Orthorhombic BAl4AsSb4 from first principles

This crystal was built from GaAl4AsSb4 (Imm2; itself made from AlSb by substitution) by replacing Ga by B.

Method
We optimised the atoms and lattice with plane-wave r2SCAN in VASP, keeping the symmetry. We then ran the hybrid HSE06 (VASP) on the result. For comparison we relaxed it with PBEsol (VASP).

Computing times, on virtual CPUs of a shared Intel Xeon server
Method | k-points | One run
r2SCAN (VASP) | 6×6×6 | 5.7 min on 1 CPU
PBEsol (VASP) | 6×6×6 | 2.7 min on 1 CPU
mBJ (VASP) | 6×6×6 | 32 min on 1 CPU
B3LYP (VASP) | 3×3×3 | 3 min on 6 CPUs
HSE06 (VASP) | 3×3×3 | 2.5 min on 6 CPUs
One run is the wall time to compute the 10-atom cell from scratch, at fixed geometry with those k-points, plus any analysis of its bands, orbitals and charges, which differs between methods.

Spin-orbit coupling is left out of the properties listed below, though the crystal holds Sb.

Structure
The crystal is orthorhombic (Imm2). Its primitive cell in JSON:
{"lattice_angstrom": [[-4.1751, 0.0, 0.0], [0.0, 0.0, -5.8892], [2.0876, -10.546, -2.9446]], "species": ["Al", "Al", "Al", "Al", "B", "As", "Sb", "Sb", "Sb", "Sb"], "fractional": [[0.0861, 0.9013, 0.1722], [0.6952, 0.3045, 0.3905], [0.3048, 0.695, 0.6095], [0.9139, 0.0735, 0.8278], [0.5, 0.5047, 0.0], [0.0, 0.7007, 0.0], [0.5863, 0.18, 0.1726], [0.1967, 0.5721, 0.3934], [0.8033, 0.9656, 0.6066], [0.4137, 0.3526, 0.8274]]}

Properties
Property | Method and value
Band gap (eV) | r2SCAN gives 0.08, HSE06 gives 0.49, PBEsol gives 0.00
Formation energy (eV/atom) | r2SCAN gives −0.062, PBEsol gives 0.059
Volume per atom (Å³) | r2SCAN gives 25.93, PBEsol gives 25.60

The r2SCAN gap is so narrow that the bands may be crossed or inverted. The hybrid B3LYP in the program VASP disagrees on the band gap, giving 0.97 eV.

Stability
At 0 K, the machine-learned potential PET-OMAD-S finds no imaginary vibration in a supercell of 80 atoms.